Relaxed structures: Mg3CdZn2Se6

One point defect at a time was put into Mg3CdZn2Se6: Mg vacancy (site 2 of 3); Mg vacancy (site 3 of 3); F interstitial. The perfect cell has 36 atoms. Its lattice was held, and the atoms relaxed.

Mg3CdZn2Se6 (Cm), relaxed in r2SCAN+rVV10:
{"group": "Cm", "cell": {"a": 15.329, "b": 4.141, "c": 9.869, "beta": 105.15}, "sites": [["Cd", "2a", 0.389, 0, 0.2752], ["Mg", "2a", 0.1144, 0, 0.2204], ["Mg", "2a", 0.2766, 0.5, 0.5609], ["Mg", "2a", 0.4455, 0, 0.8856], ["Se", "2a", 0.0996, 0.5, 0.0655], ["Se", "2a", 0.1478, 0.5, 0.6853], ["Se", "2a", 0.2618, 0, 0.4088], ["Se", "2a", 0.3114, 0, 0.0005], ["Se", "2a", 0.4333, 0.5, 0.7322], ["Se", "2a", 0.4952, 0.5, 0.3595], ["Zn", "2a", 0.0569, 0, 0.6164], ["Zn", "2a", 0.2186, 0.5, 0.9397]]}

A neutral Mg vacancy (site 2 of 3) in Mg3CdZn2Se6 (Cm), 36-atom cell, spin-polarized, relaxed in r2SCAN:
35
Lattice="-7.6956 -6.235 -0.0352 -7.6956 6.235 -0.0352 2.6356 0 -9.5505" pbc="T T T"
Se -2.142 0 -9.554
Zn -0.845 -2.097 -9.041
Zn -8.602 0 -9.044
Zn -0.845 2.097 -9.041
Mg -4.561 -4.164 -8.502
Mg -4.517 0 -8.485
Mg -4.561 4.164 -8.502
Se -4.708 -2.071 -6.999
Se -12.443 0 -7.038
Se -4.708 2.071 -6.999
Se -8.152 -4.131 -6.613
Se -8.17 0 -6.601
Se -8.152 4.131 -6.613
Zn -6.925 -2.065 -5.925
Zn 0.731 0 -5.893
Zn -6.925 2.065 -5.925
Mg -10.473 0 -5.403
Mg -2.739 -2.082 -5.331
Mg -2.739 2.082 -5.331
Se -10.705 -2.057 -3.928
Se -10.705 2.057 -3.928
Se -2.71 0 -3.838
Se -6.64 -2.018 -3.463
Se -6.64 2.018 -3.463
Se 0.768 0 -3.437
Cd -5.384 -4.216 -2.681
Cd -5.384 4.216 -2.681
Cd -5.077 0 -2.642
Mg -8.881 -2.101 -2.148
Mg -8.881 2.101 -2.148
Se -9.058 -4.196 -0.701
Se -9.058 0 -0.66
Se -9.058 4.196 -0.701
Se -12.515 -2.07 -0.089
Se -12.515 2.07 -0.089

A neutral Mg vacancy (site 2 of 3) in Mg3CdZn2Se6 (Cm), 36-atom cell, spin-polarized, relaxed in PBEsol:
35
Lattice="-7.6642 -6.2072 -0.0324 -7.6642 6.2072 -0.0324 2.6281 0 -9.5086" pbc="T T T"
Se -2.136 0 -9.518
Zn -0.829 -2.079 -9.004
Zn -8.57 0 -9.008
Zn -0.829 2.079 -9.004
Mg -4.552 -4.151 -8.486
Mg -4.552 4.151 -8.486
Mg -4.51 0 -8.446
Se -4.699 -2.07 -6.966
Se -12.391 0 -7.002
Se -4.699 2.07 -6.966
Se -8.11 -4.125 -6.579
Se -8.119 0 -6.575
Se -8.11 4.125 -6.579
Zn -6.902 -2.066 -5.891
Zn -6.902 2.066 -5.891
Zn 0.757 0 -5.82
Mg -10.418 0 -5.378
Mg -2.733 -2.041 -5.291
Mg -2.733 2.041 -5.291
Se -10.657 -2.056 -3.907
Se -10.657 2.056 -3.907
Se -2.686 0 -3.75
Se -6.603 -2.017 -3.442
Se 0.757 0 -3.383
Se -6.603 2.017 -3.442
Cd -5.351 -4.217 -2.685
Cd -5.351 4.217 -2.685
Cd -5.054 0 -2.642
Mg -8.848 -2.126 -2.115
Mg -8.848 2.126 -2.115
Se -9.036 -4.268 -0.735
Se -9.035 0 -0.663
Se -9.036 4.268 -0.735
Se -12.45 -2.068 -0.097
Se -12.45 2.068 -0.097

A neutral Mg vacancy (site 2 of 3) in Mg3CdZn2Se6 (Cm), 36-atom cell, spin-polarized, relaxed in r2SCAN+rVV10:
35
Lattice="-7.6646 -6.2111 -0.0362 -7.6646 6.2111 -0.0362 2.6236 0 -9.5137" pbc="T T T"
Se -2.132 0 -9.514
Zn -0.833 -2.088 -9.018
Zn -8.571 0 -9.013
Zn -0.833 2.088 -9.018
Mg -4.551 -4.149 -8.475
Mg -4.501 0 -8.454
Mg -4.551 4.149 -8.475
Se -4.687 -2.064 -6.97
Se -12.397 0 -7.007
Se -4.687 2.064 -6.97
Se -8.119 -4.113 -6.594
Se -8.138 0 -6.578
Se -8.119 4.113 -6.594
Zn -6.897 -2.057 -5.903
Zn 0.723 0 -5.867
Zn -6.897 2.057 -5.903
Mg -10.429 0 -5.381
Mg -2.726 -2.073 -5.306
Mg -2.726 2.073 -5.306
Se -10.671 -2.049 -3.908
Se -10.671 2.049 -3.908
Se -2.662 0 -3.803
Se -6.61 -2.002 -3.45
Se 0.723 0 -3.413
Se -6.61 2.002 -3.45
Cd -5.378 -4.206 -2.67
Cd -5.378 4.206 -2.67
Cd -5.037 0 -2.629
Mg -8.847 -2.102 -2.135
Mg -8.847 2.102 -2.135
Se -9.015 -4.216 -0.725
Se -9.022 0 -0.66
Se -9.015 4.216 -0.725
Se -12.464 -2.064 -0.091
Se -12.464 2.064 -0.091

A neutral Mg vacancy (site 3 of 3) in Mg3CdZn2Se6 (Cm), 36-atom cell, spin-polarized, relaxed in r2SCAN:
35
Lattice="-7.6956 -6.235 -0.0352 -7.6956 6.235 -0.0352 2.6356 0 -9.5505" pbc="T T T"
Zn -0.907 -2.078 -8.96
Zn -8.586 0.011 -9.022
Zn -0.89 2.067 -8.987
Mg -4.52 -4.135 -8.451
Mg -4.52 -0.021 -8.451
Mg -4.524 4.157 -8.486
Se -12.443 -0.006 -7.052
Se -4.732 -2.078 -6.958
Se -4.748 2.084 -7.017
Se -8.175 -4.159 -6.582
Se -8.175 0.002 -6.582
Se -8.139 4.157 -6.574
Zn -6.923 -2.078 -5.925
Zn 0.737 0.003 -5.871
Zn -6.959 2.075 -5.907
Mg -10.489 0.059 -5.385
Mg -2.793 2.019 -5.35
Se -10.629 2.223 -4.052
Se -10.656 -2.078 -3.963
Se -2.934 -0.144 -4.017
Se -6.706 -2.078 -3.453
Se -14.351 0.028 -3.487
Se -6.656 2.051 -3.452
Cd -5.182 -4.117 -2.712
Cd -5.182 -0.04 -2.712
Cd -5.268 4.157 -2.658
Mg -1.216 -0.019 -2.152
Mg -8.912 2.097 -2.187
Mg -8.906 -2.078 -2.126
Se -9.06 -4.172 -0.663
Se -9.06 0.016 -0.663
Se -9.065 4.157 -0.655
Se -12.486 -2.078 -0.058
Se -12.494 2.085 -0.078
Se -4.799 -0.006 -0.043

A neutral Mg vacancy (site 3 of 3) in Mg3CdZn2Se6 (Cm), 36-atom cell, spin-polarized, relaxed in PBEsol (doubtful):
35
Lattice="-7.6642 -6.2072 -0.0324 -7.6642 6.2072 -0.0324 2.6281 0 -9.5086" pbc="T T T"
Zn -8.555 0.015 -8.975
Zn -0.875 -2.069 -8.878
Zn -0.891 2.054 -8.942
Mg -4.496 -4.089 -8.393
Mg -4.496 -0.049 -8.393
Mg -4.499 4.138 -8.447
Se -12.39 -0.001 -7.009
Se -4.725 2.07 -6.977
Se -4.646 -2.069 -6.839
Se -8.121 -4.147 -6.548
Se -8.121 0.009 -6.548
Se -8.21 4.138 -6.492
Zn -6.869 -2.069 -5.909
Zn 0.726 -0.054 -5.876
Zn -6.939 2.123 -5.909
Mg -10.44 0.087 -5.34
Mg -2.775 1.982 -5.307
Se -10.596 2.302 -4.078
Se -2.932 -0.233 -4.046
Se -10.622 -2.069 -3.942
Se -14.288 0.032 -3.482
Se -6.664 -2.069 -3.435
Se -6.623 2.037 -3.449
Cd -5.138 -4.106 -2.709
Cd -5.138 -0.032 -2.709
Cd -5.257 4.138 -2.651
Mg -1.236 -0.02 -2.159
Mg -8.901 2.089 -2.191
Mg -8.874 -2.069 -2.104
Se -9.029 -4.16 -0.647
Se -9.029 0.022 -0.647
Se -9.035 4.138 -0.649
Se -12.426 -2.069 -0.069
Se -4.767 -0.013 -0.054
Se -12.431 2.082 -0.086

A neutral Mg vacancy (site 3 of 3) in Mg3CdZn2Se6 (Cm), 36-atom cell, spin-polarized, relaxed in r2SCAN+rVV10:
35
Lattice="-7.6646 -6.2111 -0.0362 -7.6646 6.2111 -0.0362 2.6236 0 -9.5137" pbc="T T T"
Se -9.811 -2.07 -9.571
Zn -8.553 0.012 -8.987
Zn -0.888 2.058 -8.951
Zn -0.909 -2.07 -8.912
Mg -4.508 4.141 -8.458
Mg -4.502 -4.117 -8.415
Mg -4.502 -0.024 -8.415
Se -12.402 -0.008 -7.024
Se -4.737 2.079 -6.987
Se -4.685 -2.07 -6.904
Se -8.14 -4.14 -6.556
Se -8.14 -0.001 -6.556
Se -8.145 4.141 -6.528
Zn -6.886 -2.07 -5.901
Zn -6.942 2.075 -5.884
Zn 0.723 -0.005 -5.848
Mg -10.449 0.065 -5.364
Mg -2.785 2.005 -5.328
Se -10.579 2.255 -4.075
Se -2.914 -0.184 -4.038
Se -10.615 -2.07 -3.95
Se -14.292 0.034 -3.474
Se -6.676 -2.07 -3.438
Se -6.627 2.037 -3.438
Cd -5.142 -4.099 -2.71
Cd -5.142 -0.042 -2.71
Cd -5.25 4.141 -2.645
Mg -1.221 -0.021 -2.153
Mg -8.886 2.091 -2.189
Mg -8.871 -2.07 -2.115
Se -9.023 -4.16 -0.661
Se -9.023 0.019 -0.661
Se -9.037 4.141 -0.653
Se -12.443 2.076 -0.083
Se -4.779 -0.006 -0.047

A neutral F interstitial in Mg3CdZn2Se6 (Cm), 36-atom cell, relaxed in r2SCAN:
37
Lattice="-7.6956 -6.235 -0.0352 -7.6956 6.235 -0.0352 2.6356 0 -9.5505" pbc="T T T"
Se -9.893 -2.078 -9.597
Zn -0.847 -2.078 -9.034
Zn -8.663 0.011 -8.991
Zn -0.968 2.068 -8.956
Mg -4.577 -3.776 -8.725
Mg -4.577 -0.381 -8.725
Mg -4.561 4.157 -8.431
Se -12.391 0.14 -7.177
Se -4.696 1.938 -7.142
Se -4.773 -2.078 -6.818
Se -8.195 -4.162 -6.569
Se -8.195 0.006 -6.569
Se -8.081 4.157 -6.624
Zn 0.851 0.031 -5.954
Zn -6.845 2.048 -5.989
Zn -7.011 -2.078 -5.891
Mg -2.696 -2.078 -5.388
Mg -10.534 -0.033 -5.402
Mg -2.838 2.111 -5.366
Se -10.601 2.082 -3.984
Se -10.473 -2.078 -3.858
Se -2.905 -0.004 -3.949
Se -6.661 -2.078 -3.47
Se -14.282 -0.003 -3.54
Se -6.586 2.082 -3.505
Cd -5.195 -4.126 -2.662
Cd -5.195 -0.031 -2.662
Cd -5.126 4.157 -2.675
Mg -1.122 -0.037 -2.166
Mg -8.818 2.115 -2.201
Mg -8.617 -2.078 -1.794
Se -9.225 -4.305 -0.69
Se -9.225 0.149 -0.69
Se -9.015 4.157 -0.695
F -7.201 -2.078 -0.315
Se -12.476 2.092 -0.065
Se -4.78 -0.013 -0.03

A neutral F interstitial in Mg3CdZn2Se6 (Cm), 36-atom cell, relaxed in PBEsol:
37
Lattice="-7.6642 -6.2072 -0.0324 -7.6642 6.2072 -0.0324 2.6281 0 -9.5086" pbc="T T T"
Se -9.848 -2.069 -9.56
Zn -0.847 -2.069 -8.999
Zn -8.635 0.007 -8.944
Zn -0.971 2.062 -8.911
Mg -4.56 -3.766 -8.677
Mg -4.56 -0.372 -8.677
Mg -4.543 4.138 -8.389
Se -12.343 0.153 -7.149
Se -4.679 1.916 -7.117
Se -4.761 -2.069 -6.773
Se -8.027 4.138 -6.6
Se -8.158 -4.146 -6.535
Se -8.158 0.008 -6.535
Zn -6.814 2.037 -5.963
Zn -6.992 -2.069 -5.859
Zn 0.851 0.032 -5.93
Mg -2.668 -2.069 -5.369
Mg -10.496 -0.038 -5.373
Mg -2.832 2.107 -5.341
Se -10.566 2.073 -3.958
Se -2.901 -0.004 -3.926
Se -10.421 -2.069 -3.82
Se -6.629 -2.069 -3.451
Se -14.2 -0.003 -3.528
Se -6.536 2.072 -3.495
Cd -5.101 4.138 -2.664
Cd -5.174 -4.103 -2.645
Cd -5.174 -0.035 -2.645
Mg -1.102 -0.038 -2.163
Mg -8.766 2.107 -2.196
Mg -8.589 -2.069 -1.78
Se -9.2 -4.292 -0.677
Se -9.2 0.154 -0.677
Se -8.987 4.138 -0.687
F -7.161 -2.069 -0.313
Se -12.423 2.082 -0.065
Se -4.759 -0.013 -0.033

A neutral F interstitial in Mg3CdZn2Se6 (Cm), 36-atom cell, relaxed in r2SCAN+rVV10:
37
Lattice="-7.6646 -6.2111 -0.0362 -7.6646 6.2111 -0.0362 2.6236 0 -9.5137" pbc="T T T"
Se -9.856 -2.07 -9.561
Zn -0.847 -2.07 -9.002
Zn -8.634 0.009 -8.955
Zn -0.97 2.061 -8.919
Mg -4.565 -3.764 -8.691
Mg -4.565 -0.377 -8.691
Mg -4.548 4.141 -8.401
Se -12.342 0.144 -7.158
Se -4.677 1.926 -7.121
Se -4.758 -2.07 -6.789
Se -8.043 4.141 -6.602
Se -8.165 -4.148 -6.543
Se -8.165 0.007 -6.543
Zn -6.817 2.038 -5.969
Zn -6.99 -2.07 -5.869
Zn 0.847 0.032 -5.933
Mg -2.681 -2.07 -5.373
Mg -10.497 -0.034 -5.383
Mg -2.832 2.104 -5.347
Se -10.559 2.075 -3.971
Se -2.894 -0.005 -3.935
Se -10.424 -2.07 -3.842
Se -6.637 -2.07 -3.458
Se -14.216 -0.002 -3.532
Se -6.552 2.073 -3.496
Cd -5.102 4.141 -2.662
Cd -5.173 -4.105 -2.646
Cd -5.173 -0.035 -2.646
Mg -1.11 -0.037 -2.162
Mg -8.775 2.107 -2.199
Mg -8.585 -2.07 -1.788
Se -9.193 -4.291 -0.689
Se -9.193 0.15 -0.689
Se -8.98 4.141 -0.697
F -7.165 -2.07 -0.319
Se -12.428 2.083 -0.061
Se -4.763 -0.013 -0.025
